Relaxed structures: MgCdZn3O5

One point defect at a time was put into MgCdZn3O5: Zn vacancy (site 2 of 3); Cd-on-Zn antisite (site 3 of 3). The perfect cell has 30 atoms. Its lattice was held, and the atoms relaxed.

MgCdZn3O5 (Cm), relaxed in GAM (VASP):
{"group": "Cm", "cell": {"a": 11.168, "b": 3.364, "c": 8.268, "beta": 119.44}, "sites": [["Cd", "2a", 0.1001, 0.5, 0.4007], ["Mg", "2a", 0.4928, 0.5, 0.9855], ["O", "2a", 0.1082, 0.5, 0.676], ["O", "2a", 0.1916, 0, 0.0524], ["O", "2a", 0.3186, 0.5, 0.4555], ["O", "2a", 0.4, 0, 0.8479], ["O", "2a", 0.4811, 0.5, 0.2159], ["Zn", "2a", 0.2068, 0, 0.8158], ["Zn", "2a", 0.2938, 0.5, 0.1936], ["Zn", "2a", 0.4069, 0, 0.6067]]}

A neutral Zn vacancy (site 2 of 3) in MgCdZn3O5 (Cm), 30-atom cell, spin-polarized, relaxed in r2SCAN (VASP):
29
Lattice="5.462 4.9294 -0.0071 -5.462 4.9294 0.0071 -3.9815 0 7.0444" pbc="T T T"
O 1.929 3.286 0.347
O -3.627 5.144 0.277
O 1.835 6.358 0.27
Zn 2.435 4.918 1.377
Zn -3.027 6.584 1.384
O -0.847 3.286 1.526
O 4.378 4.892 1.538
O -1.084 6.61 1.546
Cd -0.537 1.642 2.825
Cd -0.537 4.93 2.825
Cd -0.396 8.216 2.85
O 1.675 4.917 3.208
O -3.787 6.585 3.215
O -3.789 3.286 3.421
Zn -3.427 1.606 4.272
Zn -3.427 4.967 4.272
Zn -3.421 8.216 4.268
O -1.509 1.628 4.773
O -1.509 4.945 4.773
O -1.514 8.216 4.772
Zn -0.994 3.286 5.713
Zn -6.472 4.906 5.797
Zn -1.01 6.596 5.789
O -4.509 1.627 5.931
O -4.509 4.945 5.931
O -4.487 8.216 5.936
Mg -3.975 3.286 6.86
Mg 1.422 4.922 6.934
Mg -4.04 6.58 6.941

A neutral Zn vacancy (site 2 of 3) in MgCdZn3O5 (Cm), 30-atom cell, spin-polarized, relaxed in PBEsol (VASP):
29
Lattice="5.4582 4.9304 -0.0071 -5.4582 4.9304 0.0071 -3.9788 0 7.0321" pbc="T T T"
O 1.947 3.287 0.342
O -3.618 5.151 0.275
O 1.84 6.353 0.268
Zn 2.434 4.919 1.372
Zn -3.024 6.585 1.379
O -0.847 3.287 1.528
O 4.375 4.888 1.556
O -1.083 6.617 1.563
Cd -0.533 1.652 2.81
Cd -0.533 4.922 2.81
Cd -0.399 8.217 2.863
O 1.673 4.919 3.203
O -3.785 6.585 3.21
O -3.801 3.287 3.419
Zn -3.428 1.61 4.261
Zn -3.428 4.964 4.261
Zn -3.425 8.217 4.258
O -1.508 1.632 4.75
O -1.508 4.942 4.75
O -1.522 8.217 4.771
Zn -0.987 3.287 5.695
Zn -6.471 4.915 5.787
Zn -1.013 6.589 5.78
O -4.515 1.624 5.916
O -4.515 4.95 5.916
O -4.486 8.217 5.922
Mg -3.967 3.287 6.849
Mg 1.426 4.923 6.927
Mg -4.032 6.581 6.934

A neutral Zn vacancy (site 2 of 3) in MgCdZn3O5 (Cm), 30-atom cell, spin-polarized, relaxed in GAM (VASP):
29
Lattice="5.5838 5.0458 -0.0009 -5.5838 5.0458 0.0009 -4.0622 0 7.201" pbc="T T T"
O -3.729 5.29 0.25
O 1.855 6.484 0.249
O 1.961 3.364 0.347
Zn 2.492 5.03 1.42
Zn -3.092 6.743 1.421
O -0.808 3.364 1.576
O 4.484 5.019 1.569
O -1.1 6.755 1.57
Cd -0.539 1.665 2.876
Cd -0.539 5.063 2.876
Cd -0.43 8.41 2.875
O 1.703 5.037 3.291
O -3.881 6.736 3.292
O -3.936 3.364 3.535
Zn -3.491 1.641 4.387
Zn -3.491 5.087 4.387
Zn -3.5 8.41 4.375
O -1.525 1.674 4.856
O -1.525 5.054 4.856
O -1.54 8.41 4.859
Zn -0.998 3.364 5.837
Zn -6.601 5.022 5.895
Zn -1.017 6.751 5.894
O -4.593 1.672 6.101
O -4.593 5.056 6.101
O -4.567 8.41 6.104
Mg -4.053 3.364 7.023
Mg 1.456 5.042 7.101
Mg -4.128 6.732 7.102

A neutral Cd-on-Zn antisite (site 3 of 3) in MgCdZn3O5 (Cm), 30-atom cell, relaxed in r2SCAN (VASP):
30
Lattice="5.462 4.9294 -0.0071 -5.462 4.9294 0.0071 -3.9815 0 7.0444" pbc="T T T"
O -3.539 4.94 0.4
O 1.923 6.562 0.392
O 1.77 3.286 0.536
Zn -3.054 3.286 1.383
Zn 2.43 4.937 1.402
Zn -3.032 6.565 1.409
O -1.12 3.286 1.534
O 4.384 4.907 1.465
O -1.078 6.595 1.472
Cd -0.509 1.628 2.794
Cd -0.509 4.945 2.794
Cd -0.493 8.216 2.809
O -3.786 3.286 3.223
O 1.649 4.925 3.213
O -3.813 6.577 3.22
Zn -3.364 8.216 4.226
Zn -3.473 1.633 4.261
Zn -3.473 4.939 4.261
O -1.563 1.498 4.69
O -1.563 5.075 4.69
O -1.464 8.216 4.752
Cd -0.968 3.286 5.786
Zn -6.445 4.899 5.775
Zn -0.983 6.603 5.768
O -4.475 1.647 5.959
O -4.475 4.926 5.959
O -4.272 8.216 5.958
Mg 1.515 4.947 6.92
Mg -3.947 6.555 6.927
Mg -4.055 3.286 6.957

A neutral Cd-on-Zn antisite (site 3 of 3) in MgCdZn3O5 (Cm), 30-atom cell, relaxed in PBEsol (VASP):
30
Lattice="5.4582 4.9304 -0.0071 -5.4582 4.9304 0.0071 -3.9788 0 7.0321" pbc="T T T"
O -3.526 4.94 0.398
O 1.932 6.564 0.391
O 1.784 3.287 0.533
Zn -3.05 3.287 1.38
Zn 2.437 4.939 1.396
Zn -3.021 6.566 1.404
O -1.116 3.287 1.544
O 4.387 4.909 1.48
O -1.072 6.595 1.487
Cd -0.508 1.63 2.795
Cd -0.508 4.944 2.795
Cd -0.495 8.217 2.813
O -3.789 3.287 3.216
O 1.644 4.924 3.202
O -3.814 6.58 3.209
Zn -3.476 1.631 4.247
Zn -3.476 4.943 4.247
Zn -3.375 8.217 4.217
O -1.567 1.498 4.68
O -1.567 5.076 4.68
O -1.474 8.217 4.743
Cd -0.974 3.287 5.762
Zn -6.438 4.899 5.76
Zn -0.98 6.605 5.753
O -4.474 1.647 5.944
O -4.474 4.927 5.944
O -4.283 8.217 5.946
Mg -4.047 3.287 6.946
Mg 1.514 4.948 6.911
Mg -3.944 6.556 6.918

A neutral Cd-on-Zn antisite (site 3 of 3) in MgCdZn3O5 (Cm), 30-atom cell, relaxed in GAM (VASP):
30
Lattice="5.5838 5.0458 -0.0009 -5.5838 5.0458 0.0009 -4.0622 0 7.201" pbc="T T T"
O -3.627 5.056 0.394
O 1.956 6.718 0.393
O 1.819 3.364 0.527
Zn -3.112 3.364 1.41
Zn 2.488 5.053 1.433
Zn -3.096 6.721 1.434
O 4.492 5.026 1.515
O -1.092 6.747 1.516
O -1.129 3.364 1.567
Cd -0.519 1.667 2.842
Cd -0.519 5.061 2.842
Cd -0.504 8.41 2.86
O -3.884 3.364 3.294
O 1.675 5.04 3.288
O -3.909 6.734 3.289
Zn -3.455 8.41 4.342
Zn -3.54 1.667 4.364
Zn -3.54 5.061 4.364
O -1.581 1.543 4.782
O -1.581 5.184 4.782
O -1.497 8.41 4.842
Cd -0.986 3.364 5.895
Zn -6.579 5.014 5.88
Zn -0.995 6.76 5.879
O -4.557 1.685 6.119
O -4.557 5.043 6.119
O -4.372 8.41 6.125
Mg -4.127 3.364 7.123
Mg 1.551 5.061 7.097
Mg -4.032 6.713 7.098
